Relaxed structures: YNiAuZn

Biaxial strain was applied to YNiAuZn in the (0001) plane. Positive strain is tensile. Indices refer to the conventional cell of the ordered crystal (R3m). The atoms and the rest of the lattice relaxed, so that the only stress is the imposed one.

YNiAuZn (R3m), relaxed in LDA (Quantum ESPRESSO):
{"group": "R3m", "cell": {"a": 4.212, "c": 13.443}, "sites": [["Au", "3a", 0, 0, 0.2161], ["Ni", "3a", 0, 0, 0.796], ["Y", "3a", 0, 0, 0.0029], ["Zn", "3a", 0, 0, 0.4777]]}

YNiAuZn (R3m), relaxed in r2SCAN+SOC (our DFT code):
{"group": "R3m", "cell": {"a": 4.273, "c": 13.861}, "sites": [["Au", "3a", 0, 0, 0.7865], ["Ni", "3a", 0, 0, 0.2021], ["Y", "3a", 0, 0, 0.9975], ["Zn", "3a", 0, 0, 0.5212]]}

YNiAuZn (R3m), relaxed in MS-PBEl (VASP):
{"group": "R3m", "cell": {"a": 4.281, "c": 13.885}, "sites": [["Au", "3a", 0, 0, 0.2122], ["Ni", "3a", 0, 0, 0.7982], ["Y", "3a", 0, 0, 0.0019], ["Zn", "3a", 0, 0, 0.4805]]}

YNiAuZn (R3m), +0.75% biaxial strain in the (0001) plane, relaxed in r2SCAN (our DFT code):
{"group": "R3m", "cell": {"a": 4.309, "c": 13.737}, "sites": [["Au", "3a", 0, 0, 0.7855], ["Ni", "3a", 0, 0, 0.2027], ["Y", "3a", 0, 0, 0.9975], ["Zn", "3a", 0, 0, 0.5216]]}

YNiAuZn (R3m), +0.75% biaxial strain in the (0001) plane, relaxed in PBEsol (our DFT code):
{"group": "R3m", "cell": {"a": 4.295, "c": 13.466}, "sites": [["Au", "3a", 0, 0, 0.7843], ["Ni", "3a", 0, 0, 0.2043], ["Y", "3a", 0, 0, 0.9979], ["Zn", "3a", 0, 0, 0.5208]]}

YNiAuZn (R3m), +0.75% biaxial strain in the (0001) plane, relaxed in r2SCAN+SOC (our DFT code):
{"group": "R3m", "cell": {"a": 4.305, "c": 13.731}, "sites": [["Au", "3a", 0, 0, 0.2136], ["Ni", "3a", 0, 0, 0.7977], ["Y", "3a", 0, 0, 0.0019], ["Zn", "3a", 0, 0, 0.4795]]}

YNiAuZn (R3m), +0.75% biaxial strain in the (0001) plane, relaxed in MS-PBEl (VASP):
{"group": "R3m", "cell": {"a": 4.313, "c": 13.762}, "sites": [["Au", "3a", 0, 0, 0.2126], ["Ni", "3a", 0, 0, 0.7977], ["Y", "3a", 0, 0, 0.0015], ["Zn", "3a", 0, 0, 0.4809]]}

YNiAuZn (R3m), +0.75% biaxial strain in the (0001) plane, relaxed in HSE06 (our DFT code):
{"group": "R3m", "cell": {"a": 4.382, "c": 13.392}, "sites": [["Au", "3a", 0, 0, 0.2155], ["Ni", "3a", 0, 0, 0.7944], ["Y", "3a", 0, 0, 0.0005], ["Zn", "3a", 0, 0, 0.4823]]}

YNiAuZn (R3m), +1.5% biaxial strain in the (0001) plane, relaxed in r2SCAN (our DFT code):
{"group": "R3m", "cell": {"a": 4.341, "c": 13.609}, "sites": [["Au", "3a", 0, 0, 0.2147], ["Ni", "3a", 0, 0, 0.7971], ["Y", "3a", 0, 0, 0.0019], ["Zn", "3a", 0, 0, 0.479]]}

YNiAuZn (R3m), +1.5% biaxial strain in the (0001) plane, relaxed in PBEsol (our DFT code):
{"group": "R3m", "cell": {"a": 4.327, "c": 13.34}, "sites": [["Au", "3a", 0, 0, 0.7839], ["Ni", "3a", 0, 0, 0.2047], ["Y", "3a", 0, 0, 0.9985], ["Zn", "3a", 0, 0, 0.5202]]}

YNiAuZn (R3m), +1.5% biaxial strain in the (0001) plane, relaxed in r2SCAN+SOC (our DFT code):
{"group": "R3m", "cell": {"a": 4.337, "c": 13.606}, "sites": [["Au", "3a", 0, 0, 0.7862], ["Ni", "3a", 0, 0, 0.2026], ["Y", "3a", 0, 0, 0.9987], ["Zn", "3a", 0, 0, 0.5198]]}

YNiAuZn (R3m), +1.5% biaxial strain in the (0001) plane, relaxed in MS-PBEl (VASP):
{"group": "R3m", "cell": {"a": 4.346, "c": 13.633}, "sites": [["Au", "3a", 0, 0, 0.2129], ["Ni", "3a", 0, 0, 0.7972], ["Y", "3a", 0, 0, 0.0011], ["Zn", "3a", 0, 0, 0.4815]]}

YNiAuZn (R3m), +1.5% biaxial strain in the (0001) plane, relaxed in HSE06 (our DFT code):
{"group": "R3m", "cell": {"a": 4.415, "c": 13.275}, "sites": [["Au", "3a", 0, 0, 0.7841], ["Ni", "3a", 0, 0, 0.2062], ["Y", "3a", 0, 0, 0], ["Zn", "3a", 0, 0, 0.517]]}

YNiAuZn (R3m), +2.25% biaxial strain in the (0001) plane, relaxed in r2SCAN (our DFT code):
{"group": "R3m", "cell": {"a": 4.373, "c": 13.484}, "sites": [["Au", "3a", 0, 0, 0.215], ["Ni", "3a", 0, 0, 0.7967], ["Y", "3a", 0, 0, 0.0014], ["Zn", "3a", 0, 0, 0.4795]]}

YNiAuZn (R3m), +2.25% biaxial strain in the (0001) plane, relaxed in PBEsol (our DFT code):
{"group": "R3m", "cell": {"a": 4.359, "c": 13.216}, "sites": [["Au", "3a", 0, 0, 0.2166], ["Ni", "3a", 0, 0, 0.7947], ["Y", "3a", 0, 0, 0.001], ["Zn", "3a", 0, 0, 0.4803]]}

YNiAuZn (R3m), +2.25% biaxial strain in the (0001) plane, relaxed in LDA (Quantum ESPRESSO):
{"group": "R3m", "cell": {"a": 4.306, "c": 13.058}, "sites": [["Au", "3a", 0, 0, 0.7827], ["Ni", "3a", 0, 0, 0.2053], ["Y", "3a", 0, 0, 0.9987], ["Zn", "3a", 0, 0, 0.5206]]}

YNiAuZn (R3m), +2.25% biaxial strain in the (0001) plane, relaxed in r2SCAN+SOC (our DFT code):
{"group": "R3m", "cell": {"a": 4.369, "c": 13.486}, "sites": [["Au", "3a", 0, 0, 0.7859], ["Ni", "3a", 0, 0, 0.2029], ["Y", "3a", 0, 0, 0.9992], ["Zn", "3a", 0, 0, 0.5192]]}

YNiAuZn (R3m), +2.25% biaxial strain in the (0001) plane, relaxed in MS-PBEl (VASP):
{"group": "R3m", "cell": {"a": 4.378, "c": 13.512}, "sites": [["Au", "3a", 0, 0, 0.2139], ["Ni", "3a", 0, 0, 0.7973], ["Y", "3a", 0, 0, 0.0011], ["Zn", "3a", 0, 0, 0.4804]]}

YNiAuZn (R3m), +2.25% biaxial strain in the (0001) plane, relaxed in HSE06 (our DFT code):
{"group": "R3m", "cell": {"a": 4.447, "c": 13.162}, "sites": [["Au", "3a", 0, 0, 0.2165], ["Ni", "3a", 0, 0, 0.7932], ["Y", "3a", 0, 0, 0.9995], ["Zn", "3a", 0, 0, 0.4834]]}

YNiAuZn (R3m), +2.25% biaxial strain in the (0001) plane, other dimensions held, relaxed in r2SCAN (our DFT code):
{"group": "R3m", "cell": {"a": 4.373, "c": 13.868}, "sites": [["Au", "3a", 0, 0, 0.2127], ["Ni", "3a", 0, 0, 0.7988], ["Y", "3a", 0, 0, 0.0017], ["Zn", "3a", 0, 0, 0.4795]]}

YNiAuZn (R3m), +2.25% biaxial strain in the (0001) plane, other dimensions held, relaxed in PBEsol (our DFT code):
{"group": "R3m", "cell": {"a": 4.359, "c": 13.595}, "sites": [["Au", "3a", 0, 0, 0.2139], ["Ni", "3a", 0, 0, 0.7973], ["Y", "3a", 0, 0, 0.0012], ["Zn", "3a", 0, 0, 0.4803]]}

YNiAuZn (R3m), +2.25% biaxial strain in the (0001) plane, other dimensions held, relaxed in r2SCAN+SOC (our DFT code):
{"group": "R3m", "cell": {"a": 4.369, "c": 13.859}, "sites": [["Au", "3a", 0, 0, 0.7883], ["Ni", "3a", 0, 0, 0.2009], ["Y", "3a", 0, 0, 0.9989], ["Zn", "3a", 0, 0, 0.5192]]}

YNiAuZn (R3m), +2.25% biaxial strain in the (0001) plane, other dimensions held, relaxed in MS-PBEl (VASP):
{"group": "R3m", "cell": {"a": 4.378, "c": 13.884}, "sites": [["Au", "3a", 0, 0, 0.2097], ["Ni", "3a", 0, 0, 0.798], ["Y", "3a", 0, 0, 0.9998], ["Zn", "3a", 0, 0, 0.4852]]}

YNiAuZn (R3m), +2.25% biaxial strain in the (0001) plane, other dimensions held, relaxed in HSE06 (our DFT code):
{"group": "R3m", "cell": {"a": 4.447, "c": 13.511}, "sites": [["Au", "3a", 0, 0, 0.2137], ["Ni", "3a", 0, 0, 0.7959], ["Y", "3a", 0, 0, 0.9995], ["Zn", "3a", 0, 0, 0.4835]]}
